Relaxed structures: Cd2Zn2S3Se

In Cd2Zn2S3Se, every Cd atom was replaced by Mg, Hg or Pb. Each began in the structure of Cd2Zn2S3Se, and the atoms and the lattice relaxed within its symmetry.

Cd2Zn2S3Se (P3m1), relaxed in AM05+U (VASP):
{"group": "P3m1", "cell": {"a": 3.982, "c": 13.141}, "sites": [["Cd", "1a", 0, 0, 0.5055], ["Cd", "1c", "2/3", "1/3", 0.2394], ["S", "1a", 0, 0, 0.3142], ["S", "1b", "1/3", "2/3", 0.5793], ["S", "1c", "2/3", "1/3", 0.0471], ["Se", "1a", 0, 0, 0.8138], ["Zn", "1a", 0, 0, 0.9976], ["Zn", "1b", "1/3", "2/3", 0.753]]}

Mg2Zn2S3Se (P3m1), relaxed in r2SCAN (our DFT code):
{"group": "P3m1", "cell": {"a": 3.958, "c": 12.921}, "sites": [["Mg", "1a", 0, 0, 0.5031], ["Mg", "1c", "2/3", "1/3", 0.2479], ["S", "1a", 0, 0, 0.3131], ["S", "1b", "1/3", "2/3", 0.5661], ["S", "1c", "2/3", "1/3", 0.0576], ["Se", "1a", 0, 0, 0.8129], ["Zn", "1a", 0, 0, 0.0028], ["Zn", "1b", "1/3", "2/3", 0.7466]]}

Mg2Zn2S3Se (P3m1), relaxed in AM05+U (VASP):
{"group": "P3m1", "cell": {"a": 3.925, "c": 12.838}, "sites": [["Mg", "1a", 0, 0, 0.5046], ["Mg", "1c", "2/3", "1/3", 0.2456], ["S", "1a", 0, 0, 0.3133], ["S", "1b", "1/3", "2/3", 0.5702], ["S", "1c", "2/3", "1/3", 0.0539], ["Se", "1a", 0, 0, 0.8129], ["Zn", "1a", 0, 0, 0.0013], ["Zn", "1b", "1/3", "2/3", 0.7483]]}

Hg2Zn2S3Se (P3m1), relaxed in r2SCAN (our DFT code):
{"group": "P3m1", "cell": {"a": 4.028, "c": 13.375}, "sites": [["Hg", "1a", 0, 0, 0.5036], ["Hg", "1c", "2/3", "1/3", 0.2377], ["S", "1a", 0, 0, 0.3151], ["S", "1b", "1/3", "2/3", 0.58], ["S", "1c", "2/3", "1/3", 0.0478], ["Se", "1a", 0, 0, 0.8147], ["Zn", "1a", 0, 0, 0.9977], ["Zn", "1b", "1/3", "2/3", 0.7534]]}

Hg2Zn2S3Se (P3m1), relaxed in PBEsol (our DFT code):
{"group": "P3m1", "cell": {"a": 4.002, "c": 13.251}, "sites": [["Hg", "1a", 0, 0, 0.5036], ["Hg", "1c", "2/3", "1/3", 0.2384], ["S", "1a", 0, 0, 0.3148], ["S", "1b", "1/3", "2/3", 0.5788], ["S", "1c", "2/3", "1/3", 0.0481], ["Se", "1a", 0, 0, 0.8145], ["Zn", "1a", 0, 0, 0.9985], ["Zn", "1b", "1/3", "2/3", 0.7531]]}

Hg2Zn2S3Se (P3m1), relaxed in AM05+U (VASP):
{"group": "P3m1", "cell": {"a": 3.994, "c": 13.222}, "sites": [["Hg", "1a", 0, 0, 0.5047], ["Hg", "1c", "2/3", "1/3", 0.2366], ["S", "1a", 0, 0, 0.3151], ["S", "1b", "1/3", "2/3", 0.582], ["S", "1c", "2/3", "1/3", 0.0455], ["Se", "1a", 0, 0, 0.8146], ["Zn", "1a", 0, 0, 0.9971], ["Zn", "1b", "1/3", "2/3", 0.7544]]}

Pb2Zn2S3Se (P3m1), unstable to distortion according to a learned potential, relaxed in r2SCAN (our DFT code):
{"group": "P3m1", "cell": {"a": 3.979, "c": 15.752}, "sites": [["Pb", "1a", 0, 0, 0.5204], ["Pb", "1c", "2/3", "1/3", 0.223], ["S", "1a", 0, 0, 0.3172], ["S", "1b", "1/3", "2/3", 0.6138], ["S", "1c", "2/3", "1/3", 0.015], ["Se", "1a", 0, 0, 0.8145], ["Zn", "1a", 0, 0, 0.9779], ["Zn", "1b", "1/3", "2/3", 0.7683]]}

Pb2Zn2S3Se (P3m1), unstable to distortion according to a learned potential, relaxed in PBEsol (our DFT code):
{"group": "P3m1", "cell": {"a": 3.955, "c": 15.49}, "sites": [["Pb", "1a", 0, 0, 0.5176], ["Pb", "1c", "2/3", "1/3", 0.2222], ["S", "1a", 0, 0, 0.3183], ["S", "1b", "1/3", "2/3", 0.613], ["S", "1c", "2/3", "1/3", 0.0175], ["Se", "1a", 0, 0, 0.8155], ["Zn", "1a", 0, 0, 0.9789], ["Zn", "1b", "1/3", "2/3", 0.7671]]}

Pb2Zn2S3Se (P3m1), unstable to distortion according to a learned potential, relaxed in AM05+U (VASP):
{"group": "P3m1", "cell": {"a": 3.942, "c": 15.518}, "sites": [["Pb", "1a", 0, 0, 0.5196], ["Pb", "1c", "2/3", "1/3", 0.2215], ["S", "1a", 0, 0, 0.3183], ["S", "1b", "1/3", "2/3", 0.6157], ["S", "1c", "2/3", "1/3", 0.0142], ["Se", "1a", 0, 0, 0.8148], ["Zn", "1a", 0, 0, 0.9773], ["Zn", "1b", "1/3", "2/3", 0.7686]]}

Pb2Zn2S3Se (P3m1), held on the lattice of Cd2Zn2S3Se, relaxed in r2SCAN (our DFT code):
{"group": "P3m1", "cell": {"a": 4.02, "c": 13.271}, "sites": [["Pb", "1a", 0, 0, 0.5165], ["Pb", "1c", "2/3", "1/3", 0.2165], ["S", "1a", 0, 0, 0.3138], ["S", "1b", "1/3", "2/3", 0.6111], ["S", "1c", "2/3", "1/3", 0.0083], ["Se", "1a", 0, 0, 0.8129], ["Zn", "1a", 0, 0, 0.9912], ["Zn", "1b", "1/3", "2/3", 0.7798]]}

Pb2Zn2S3Se (P3m1), held on the lattice of Cd2Zn2S3Se, relaxed in PBEsol (our DFT code):
{"group": "P3m1", "cell": {"a": 3.99, "c": 13.162}, "sites": [["Pb", "1a", 0, 0, 0.5154], ["Pb", "1c", "2/3", "1/3", 0.2142], ["S", "1a", 0, 0, 0.3132], ["S", "1b", "1/3", "2/3", 0.6115], ["S", "1c", "2/3", "1/3", 0.0054], ["Se", "1a", 0, 0, 0.8146], ["Zn", "1a", 0, 0, 0.9948], ["Zn", "1b", "1/3", "2/3", 0.7809]]}

Pb2Zn2S3Se (P3m1), held on the lattice of Cd2Zn2S3Se, relaxed in AM05+U (VASP):
{"group": "P3m1", "cell": {"a": 3.982, "c": 13.143}, "sites": [["Pb", "1a", 0, 0, 0.5172], ["Pb", "1c", "2/3", "1/3", 0.2138], ["S", "1a", 0, 0, 0.3143], ["S", "1b", "1/3", "2/3", 0.6151], ["S", "1c", "2/3", "1/3", 0.0047], ["Se", "1a", 0, 0, 0.8129], ["Zn", "1a", 0, 0, 0.9901], ["Zn", "1b", "1/3", "2/3", 0.7819]]}
